Relaxed structures: TaWS3Te

In TaWS3Te, every W atom was replaced by Mo, Sn or Re. Each began in the structure of TaWS3Te, and the atoms and the lattice relaxed within its symmetry.

TaWS3Te (P3m1), relaxed in LDA (GPAW):
{"group": "P3m1", "cell": {"a": 3.283, "c": 12.282}, "sites": [["S", "1b", "1/3", "2/3", 0.8863], ["S", "1c", "2/3", "1/3", 0.1187], ["S", "1c", "2/3", "1/3", 0.3702], ["Ta", "1b", "1/3", "2/3", 0.2443], ["Te", "1b", "1/3", "2/3", 0.6124], ["W", "1c", "2/3", "1/3", 0.7682]]}

TaWS3Te (P3m1), relaxed in SCAN+rVV10 (VASP):
{"group": "P3m1", "cell": {"a": 3.321, "c": 12.718}, "sites": [["S", "1b", "1/3", "2/3", 0.8812], ["S", "1c", "2/3", "1/3", 0.1239], ["S", "1c", "2/3", "1/3", 0.3667], ["Ta", "1b", "1/3", "2/3", 0.245], ["Te", "1b", "1/3", "2/3", 0.6166], ["W", "1c", "2/3", "1/3", 0.7666]]}

TaWS3Te (P3m1), relaxed in rev-vdW-DF2 (CP2K):
{"group": "P3m1", "cell": {"a": 3.351, "c": 12.657}, "sites": [["S", "1b", "1/3", "2/3", 0.8851], ["S", "1c", "2/3", "1/3", 0.1205], ["S", "1c", "2/3", "1/3", 0.3665], ["Ta", "1b", "1/3", "2/3", 0.243], ["Te", "1b", "1/3", "2/3", 0.6153], ["W", "1c", "2/3", "1/3", 0.7695]]}

TaMoS3Te (P3m1), relaxed in rVV10 (our DFT code):
{"group": "P3m1", "cell": {"a": 3.385, "c": 12.712}, "sites": [["Mo", "1c", "2/3", "1/3", 0.7696], ["S", "1b", "1/3", "2/3", 0.8849], ["S", "1c", "2/3", "1/3", 0.1199], ["S", "1c", "2/3", "1/3", 0.3664], ["Ta", "1b", "1/3", "2/3", 0.2428], ["Te", "1b", "1/3", "2/3", 0.6165]]}

TaMoS3Te (P3m1), relaxed in LDA (GPAW):
{"group": "P3m1", "cell": {"a": 3.282, "c": 12.245}, "sites": [["Mo", "1c", "2/3", "1/3", 0.7686], ["S", "1b", "1/3", "2/3", 0.8861], ["S", "1c", "2/3", "1/3", 0.1181], ["S", "1c", "2/3", "1/3", 0.3703], ["Ta", "1b", "1/3", "2/3", 0.2441], ["Te", "1b", "1/3", "2/3", 0.6129]]}

TaMoS3Te (P3m1), relaxed in SCAN+rVV10 (VASP):
{"group": "P3m1", "cell": {"a": 3.324, "c": 12.692}, "sites": [["Mo", "1c", "2/3", "1/3", 0.7671], ["S", "1b", "1/3", "2/3", 0.8817], ["S", "1c", "2/3", "1/3", 0.1232], ["S", "1c", "2/3", "1/3", 0.3664], ["Ta", "1b", "1/3", "2/3", 0.2445], ["Te", "1b", "1/3", "2/3", 0.617]]}

TaMoS3Te (P3m1), relaxed in HSE06+D3(BJ) (our DFT code):
{"group": "P3m1", "cell": {"a": 3.277, "c": 12.144}, "sites": [["Mo", "1c", "2/3", "1/3", 0.7685], ["S", "1b", "1/3", "2/3", 0.8874], ["S", "1c", "2/3", "1/3", 0.1165], ["S", "1c", "2/3", "1/3", 0.3716], ["Ta", "1b", "1/3", "2/3", 0.2438], ["Te", "1b", "1/3", "2/3", 0.6122]]}

TaMoS3Te (P3m1), relaxed in rev-vdW-DF2 (CP2K):
{"group": "P3m1", "cell": {"a": 3.357, "c": 12.647}, "sites": [["Mo", "1c", "2/3", "1/3", 0.7699], ["S", "1b", "1/3", "2/3", 0.886], ["S", "1c", "2/3", "1/3", 0.12], ["S", "1c", "2/3", "1/3", 0.366], ["Ta", "1b", "1/3", "2/3", 0.2425], ["Te", "1b", "1/3", "2/3", 0.6156]]}

TaSnS3Te (P3m1), unstable to distortion according to a learned potential, relaxed in r2SCAN+D3(BJ) (our DFT code):
{"group": "P3m1", "cell": {"a": 3.423, "c": 13.382}, "sites": [["S", "1b", "1/3", "2/3", 0.9018], ["S", "1c", "2/3", "1/3", 0.1275], ["S", "1c", "2/3", "1/3", 0.3544], ["Sn", "1c", "2/3", "1/3", 0.7846], ["Ta", "1b", "1/3", "2/3", 0.2405], ["Te", "1b", "1/3", "2/3", 0.5913]]}

TaSnS3Te (P3m1), unstable to distortion according to a learned potential, relaxed in rVV10 (our DFT code):
{"group": "P3m1", "cell": {"a": 3.473, "c": 13.707}, "sites": [["S", "1b", "1/3", "2/3", 0.9104], ["S", "1c", "2/3", "1/3", 0.1254], ["S", "1c", "2/3", "1/3", 0.3499], ["Sn", "1c", "2/3", "1/3", 0.7935], ["Ta", "1b", "1/3", "2/3", 0.2373], ["Te", "1b", "1/3", "2/3", 0.5834]]}

TaSnS3Te (P3m1), unstable to distortion according to a learned potential, relaxed in LDA (GPAW):
{"group": "P3m1", "cell": {"a": 3.366, "c": 12.967}, "sites": [["S", "1b", "1/3", "2/3", 0.9069], ["S", "1c", "2/3", "1/3", 0.1243], ["S", "1c", "2/3", "1/3", 0.3578], ["Sn", "1c", "2/3", "1/3", 0.7847], ["Ta", "1b", "1/3", "2/3", 0.2405], ["Te", "1b", "1/3", "2/3", 0.5856]]}

TaSnS3Te (P3m1), unstable to distortion according to a learned potential, relaxed in SCAN+rVV10 (VASP):
{"group": "P3m1", "cell": {"a": 3.412, "c": 13.424}, "sites": [["S", "1b", "1/3", "2/3", 0.9019], ["S", "1c", "2/3", "1/3", 0.1288], ["S", "1c", "2/3", "1/3", 0.3546], ["Sn", "1c", "2/3", "1/3", 0.7848], ["Ta", "1b", "1/3", "2/3", 0.2412], ["Te", "1b", "1/3", "2/3", 0.5887]]}

TaSnS3Te (P3m1), unstable to distortion according to a learned potential, relaxed in HSE06+D3(BJ) (our DFT code):
{"group": "P3m1", "cell": {"a": 3.371, "c": 12.871}, "sites": [["S", "1b", "1/3", "2/3", 0.9045], ["S", "1c", "2/3", "1/3", 0.1236], ["S", "1c", "2/3", "1/3", 0.3597], ["Sn", "1c", "2/3", "1/3", 0.7824], ["Ta", "1b", "1/3", "2/3", 0.2413], ["Te", "1b", "1/3", "2/3", 0.5886]]}

TaSnS3Te (P3m1), unstable to distortion according to a learned potential, relaxed in rev-vdW-DF2 (CP2K):
{"group": "P3m1", "cell": {"a": 3.446, "c": 13.594}, "sites": [["S", "1b", "1/3", "2/3", 0.9122], ["S", "1c", "2/3", "1/3", 0.1256], ["S", "1c", "2/3", "1/3", 0.3503], ["Sn", "1c", "2/3", "1/3", 0.7932], ["Ta", "1b", "1/3", "2/3", 0.2373], ["Te", "1b", "1/3", "2/3", 0.5815]]}

TaReS3Te (P3m1), relaxed in r2SCAN+D3(BJ) (our DFT code):
{"group": "P3m1", "cell": {"a": 3.316, "c": 12.393}, "sites": [["Re", "1c", "2/3", "1/3", 0.7683], ["S", "1b", "1/3", "2/3", 0.881], ["S", "1c", "2/3", "1/3", 0.1213], ["S", "1c", "2/3", "1/3", 0.3715], ["Ta", "1b", "1/3", "2/3", 0.2462], ["Te", "1b", "1/3", "2/3", 0.6117]]}

TaReS3Te (P3m1), relaxed in rVV10 (our DFT code):
{"group": "P3m1", "cell": {"a": 3.362, "c": 12.544}, "sites": [["Re", "1c", "2/3", "1/3", 0.7698], ["S", "1b", "1/3", "2/3", 0.8834], ["S", "1c", "2/3", "1/3", 0.12], ["S", "1c", "2/3", "1/3", 0.3709], ["Ta", "1b", "1/3", "2/3", 0.2452], ["Te", "1b", "1/3", "2/3", 0.6107]]}

TaReS3Te (P3m1), relaxed in LDA (GPAW):
{"group": "P3m1", "cell": {"a": 3.248, "c": 12.084}, "sites": [["Re", "1c", "2/3", "1/3", 0.7679], ["S", "1b", "1/3", "2/3", 0.8849], ["S", "1c", "2/3", "1/3", 0.1185], ["S", "1c", "2/3", "1/3", 0.3764], ["Ta", "1b", "1/3", "2/3", 0.2473], ["Te", "1b", "1/3", "2/3", 0.605]]}

TaReS3Te (P3m1), relaxed in SCAN+rVV10 (VASP):
{"group": "P3m1", "cell": {"a": 3.3, "c": 12.375}, "sites": [["Re", "1c", "2/3", "1/3", 0.7677], ["S", "1b", "1/3", "2/3", 0.8809], ["S", "1c", "2/3", "1/3", 0.1215], ["S", "1c", "2/3", "1/3", 0.3722], ["Ta", "1b", "1/3", "2/3", 0.2466], ["Te", "1b", "1/3", "2/3", 0.6111]]}

TaReS3Te (P3m1), relaxed in HSE06+D3(BJ) (our DFT code):
{"group": "P3m1", "cell": {"a": 3.242, "c": 11.968}, "sites": [["Re", "1c", "2/3", "1/3", 0.768], ["S", "1b", "1/3", "2/3", 0.8864], ["S", "1c", "2/3", "1/3", 0.1167], ["S", "1c", "2/3", "1/3", 0.3778], ["Ta", "1b", "1/3", "2/3", 0.247], ["Te", "1b", "1/3", "2/3", 0.6041]]}

TaReS3Te (P3m1), relaxed in rev-vdW-DF2 (CP2K):
{"group": "P3m1", "cell": {"a": 3.326, "c": 12.478}, "sites": [["Re", "1c", "2/3", "1/3", 0.7698], ["S", "1b", "1/3", "2/3", 0.8834], ["S", "1c", "2/3", "1/3", 0.1207], ["S", "1c", "2/3", "1/3", 0.3714], ["Ta", "1b", "1/3", "2/3", 0.2457], ["Te", "1b", "1/3", "2/3", 0.609]]}
